Relaxed structures: CdCr2S4

In CdCr2S4, one Cd atom in 4 was replaced by Al or Sb. All runs used one cell of 28 atoms, in which the atoms and the lattice relaxed.

Sb substituting for Cd in CdCr2S4 (I41/amd), 1 in 4, spin-polarized, relaxed in r2SCAN (VASP):
{"group": "P-4m2", "cell": {"a": 7.338, "c": 10.32}, "sites": [["Cd", "1a", 0, 0, 0], ["Cd", "2g", 0, 0.5, 0.7507], ["Cr", "4j", 0, 0.2453, 0.3732], ["Cr", "4k", 0.2491, 0.5, 0.1219], ["S", "4j", 0, 0.2207, 0.6095], ["S", "4j", 0, 0.2813, 0.1383], ["S", "4k", 0.2114, 0.5, 0.3563], ["S", "4k", 0.2825, 0.5, 0.8884], ["Sb", "1c", 0.5, 0.5, 0.5]]}

Sb substituting for Cd in CdCr2S4 (I41/amd), 1 in 4, spin-polarized, relaxed in PBEsol (VASP):
{"group": "P-4m2", "cell": {"a": 7.235, "c": 10.145}, "sites": [["Cd", "1a", 0, 0, 0], ["Cd", "2g", 0, 0.5, 0.751], ["Cr", "4j", 0, 0.2459, 0.3729], ["Cr", "4k", 0.249, 0.5, 0.1225], ["S", "4j", 0, 0.218, 0.6087], ["S", "4j", 0, 0.2831, 0.1389], ["S", "4k", 0.207, 0.5, 0.3555], ["S", "4k", 0.2844, 0.5, 0.8895], ["Sb", "1c", 0.5, 0.5, 0.5]]}
